Au2S3I (R-3m)

Au2S3I was modelled from Au2O3Cl (R-3m; itself made from Cu2O3Cl by substitution) by replacing Cl by I, then replacing O by S.

We optimised the atoms and lattice with plane-wave PBEsol in VASP, keeping the symmetry. For comparison we relaxed it with the machine-learned potential SevenNet-l3i5.

Computing times, on virtual CPUs of a shared server
Method | k-points | One run
PBEsol (VASP) | 6×6×6 | 4 min on 2 CPUs
SevenNet-l3i5 | n/a | under 1 s on 1 CPU
One run is the wall time to compute the 12-atom cell from scratch, at fixed geometry with those k-points, plus any analysis of its bands, orbitals and charges, which differs between methods.

The density of states is a broadened average over interpolated bands, and can be 20% or more from the value at the Fermi level itself. The formation energy's elemental references include the I2 molecule and the S8 molecule.

data_Au2S3I
_symmetry_space_group_name_H-M 'R-3m'
_symmetry_Int_Tables_number 166
_cell_length_a 7.479
_cell_length_b 7.479
_cell_length_c 17.473
_cell_angle_alpha 90
_cell_angle_beta 90
_cell_angle_gamma 120
loop_
_atom_site_label
_atom_site_fract_x
_atom_site_fract_y
_atom_site_fract_z
S1 0.1897 0.3793 0.0711
I1 0 0 0.1977
Au1 0 0 0.5
Au2 0 0.5 0

At 0 K, SevenNet-l3i5 finds no imaginary vibration at the zone centre. In PBEsol it is unstable against its elements.

Method | Formation energy (eV/atom) | Volume per atom (Å³) | Bulk modulus (GPa) | Density of states within 0.4 eV of E_F (states/eV per atom)
PBEsol | 0.026 | 23.51 | n/a | 0.57
SevenNet-l3i5 | 0.046 | 25.16 | 37 | n/a

It has no band gap in PBEsol, and the states at the Fermi level are mainly S p and I p.